Relaxed structures: Zr6SnBi2

In Zr6SnBi2, every Zr atom was replaced by Ti or Hf. Each began in the structure of Zr6SnBi2, and the atoms and the lattice relaxed within its symmetry.

Zr6SnBi2 (P-62m), relaxed in PBEsol (our DFT code):
{"group": "P-62m", "cell": {"a": 7.704, "c": 4.026}, "sites": [["Bi", "2d", "1/3", "2/3", 0.5], ["Sn", "1a", 0, 0, 0], ["Zr", "3f", 0, 0.4008, 0], ["Zr", "3g", 0, 0.748, 0.5]]}

Zr6SnBi2 (P-62m), relaxed in AM05 (VASP):
{"group": "P-62m", "cell": {"a": 7.708, "c": 4.029}, "sites": [["Bi", "2d", "1/3", "2/3", 0.5], ["Sn", "1a", 0, 0, 0], ["Zr", "3f", 0, 0.4013, 0], ["Zr", "3g", 0, 0.7481, 0.5]]}

Zr6SnBi2 (P-62m), relaxed in mBEEF (VASP):
{"group": "P-62m", "cell": {"a": 7.731, "c": 4.05}, "sites": [["Bi", "2d", "1/3", "2/3", 0.5], ["Sn", "1a", 0, 0, 0], ["Zr", "3f", 0, 0.4014, 0], ["Zr", "3g", 0, 0.7475, 0.5]]}

Zr6SnBi2 (P-62m), relaxed in r2SCAN+SOC (our DFT code):
{"group": "P-62m", "cell": {"a": 7.759, "c": 4.085}, "sites": [["Bi", "2d", "1/3", "2/3", 0.5], ["Sn", "1a", 0, 0, 0], ["Zr", "3f", 0, 0.4006, 0], ["Zr", "3g", 0, 0.7492, 0.5]]}

Zr6SnBi2 (P-62m), relaxed in HSE06 (our DFT code):
{"group": "P-62m", "cell": {"a": 7.726, "c": 4.074}, "sites": [["Bi", "2d", "1/3", "2/3", 0.5], ["Sn", "1a", 0, 0, 0], ["Zr", "3f", 0, 0.4008, 0], ["Zr", "3g", 0, 0.7495, 0.5]]}

Zr6SnBi2 (P-62m), relaxed in HISS (our DFT code):
{"group": "P-62m", "cell": {"a": 7.709, "c": 4.074}, "sites": [["Bi", "2d", "1/3", "2/3", 0.5], ["Sn", "1a", 0, 0, 0], ["Zr", "3f", 0, 0.4009, 0], ["Zr", "3g", 0, 0.7501, 0.5]]}

Ti6SnBi2 (P-62m), relaxed in PBEsol (our DFT code):
{"group": "P-62m", "cell": {"a": 7.24, "c": 3.83}, "sites": [["Bi", "2d", "1/3", "2/3", 0.5], ["Sn", "1a", 0, 0, 0], ["Ti", "3f", 0, 0.397, 0], ["Ti", "3g", 0, 0.7505, 0.5]]}

Ti6SnBi2 (P-62m), relaxed in AM05 (VASP):
{"group": "P-62m", "cell": {"a": 7.243, "c": 3.829}, "sites": [["Bi", "2d", "1/3", "2/3", 0.5], ["Sn", "1a", 0, 0, 0], ["Ti", "3f", 0, 0.3977, 0], ["Ti", "3g", 0, 0.7506, 0.5]]}

Ti6SnBi2 (P-62m), relaxed in mBEEF (VASP):
{"group": "P-62m", "cell": {"a": 7.248, "c": 3.872}, "sites": [["Bi", "2d", "1/3", "2/3", 0.5], ["Sn", "1a", 0, 0, 0], ["Ti", "3f", 0, 0.3955, 0], ["Ti", "3g", 0, 0.7511, 0.5]]}

Ti6SnBi2 (P-62m), relaxed in r2SCAN+SOC (our DFT code):
{"group": "P-62m", "cell": {"a": 7.273, "c": 3.888}, "sites": [["Bi", "2d", "1/3", "2/3", 0.5], ["Sn", "1a", 0, 0, 0], ["Ti", "3f", 0, 0.3967, 0], ["Ti", "3g", 0, 0.7519, 0.5]]}

Ti6SnBi2 (P-62m), relaxed in HISS (our DFT code):
{"group": "P-62m", "cell": {"a": 7.191, "c": 3.88}, "sites": [["Bi", "2d", "1/3", "2/3", 0.5], ["Sn", "1a", 0, 0, 0], ["Ti", "3f", 0, 0.4003, 0], ["Ti", "3g", 0, 0.7508, 0.5]]}

Hf6SnBi2 (P-62m), relaxed in PBEsol (our DFT code):
{"group": "P-62m", "cell": {"a": 7.61, "c": 3.998}, "sites": [["Bi", "2d", "1/3", "2/3", 0.5], ["Hf", "3f", 0, 0.3988, 0], ["Hf", "3g", 0, 0.7491, 0.5], ["Sn", "1a", 0, 0, 0]]}

Hf6SnBi2 (P-62m), relaxed in AM05 (VASP):
{"group": "P-62m", "cell": {"a": 7.604, "c": 3.997}, "sites": [["Bi", "2d", "1/3", "2/3", 0.5], ["Hf", "3f", 0, 0.3994, 0], ["Hf", "3g", 0, 0.7493, 0.5], ["Sn", "1a", 0, 0, 0]]}

Hf6SnBi2 (P-62m), relaxed in mBEEF (VASP):
{"group": "P-62m", "cell": {"a": 7.59, "c": 3.992}, "sites": [["Bi", "2d", "1/3", "2/3", 0.5], ["Hf", "3f", 0, 0.399, 0], ["Hf", "3g", 0, 0.7486, 0.5], ["Sn", "1a", 0, 0, 0]]}

Hf6SnBi2 (P-62m), relaxed in r2SCAN+SOC (our DFT code):
{"group": "P-62m", "cell": {"a": 7.645, "c": 4.039}, "sites": [["Bi", "2d", "1/3", "2/3", 0.5], ["Hf", "3f", 0, 0.3987, 0], ["Hf", "3g", 0, 0.7502, 0.5], ["Sn", "1a", 0, 0, 0]]}

Hf6SnBi2 (P-62m), relaxed in HSE06 (our DFT code):
{"group": "P-62m", "cell": {"a": 7.644, "c": 4.056}, "sites": [["Bi", "2d", "1/3", "2/3", 0.5], ["Hf", "3f", 0, 0.3991, 0], ["Hf", "3g", 0, 0.7509, 0.5], ["Sn", "1a", 0, 0, 0]]}

Hf6SnBi2 (P-62m), relaxed in HISS (our DFT code):
{"group": "P-62m", "cell": {"a": 7.619, "c": 4.052}, "sites": [["Bi", "2d", "1/3", "2/3", 0.5], ["Hf", "3f", 0, 0.3992, 0], ["Hf", "3g", 0, 0.7515, 0.5], ["Sn", "1a", 0, 0, 0]]}

Ti6SnBi2 (P-62m), held on the lattice of Zr6SnBi2, relaxed in r2SCAN (our DFT code):
{"group": "P-62m", "cell": {"a": 7.764, "c": 4.089}, "sites": [["Bi", "2d", "1/3", "2/3", 0.5], ["Sn", "1a", 0, 0, 0], ["Ti", "3f", 0, 0.3783, 0], ["Ti", "3g", 0, 0.7598, 0.5]]}

Ti6SnBi2 (P-62m), held on the lattice of Zr6SnBi2, relaxed in PBEsol (our DFT code):
{"group": "P-62m", "cell": {"a": 7.704, "c": 4.026}, "sites": [["Bi", "2d", "1/3", "2/3", 0.5], ["Sn", "1a", 0, 0, 0], ["Ti", "3f", 0, 0.3813, 0], ["Ti", "3g", 0, 0.7574, 0.5]]}

Ti6SnBi2 (P-62m), held on the lattice of Zr6SnBi2, relaxed in AM05 (VASP):
{"group": "P-62m", "cell": {"a": 7.708, "c": 4.03}, "sites": [["Bi", "2d", "1/3", "2/3", 0.5], ["Sn", "1a", 0, 0, 0], ["Ti", "3f", 0, 0.3815, 0], ["Ti", "3g", 0, 0.7575, 0.5]]}

Ti6SnBi2 (P-62m), held on the lattice of Zr6SnBi2, relaxed in mBEEF (VASP):
{"group": "P-62m", "cell": {"a": 7.73, "c": 4.051}, "sites": [["Bi", "2d", "1/3", "2/3", 0.5], ["Sn", "1a", 0, 0, 0], ["Ti", "3f", 0, 0.3754, 0], ["Ti", "3g", 0, 0.759, 0.5]]}

Ti6SnBi2 (P-62m), held on the lattice of Zr6SnBi2, relaxed in r2SCAN+SOC (our DFT code):
{"group": "P-62m", "cell": {"a": 7.759, "c": 4.085}, "sites": [["Bi", "2d", "1/3", "2/3", 0.5], ["Sn", "1a", 0, 0, 0], ["Ti", "3f", 0, 0.3778, 0], ["Ti", "3g", 0, 0.7601, 0.5]]}

Ti6SnBi2 (P-62m), held on the lattice of Zr6SnBi2, relaxed in HISS (our DFT code):
{"group": "P-62m", "cell": {"a": 7.709, "c": 4.074}, "sites": [["Bi", "2d", "1/3", "2/3", 0.5], ["Sn", "1a", 0, 0, 0], ["Ti", "3f", 0, 0.3698, 0], ["Ti", "3g", 0, 0.7606, 0.5]]}
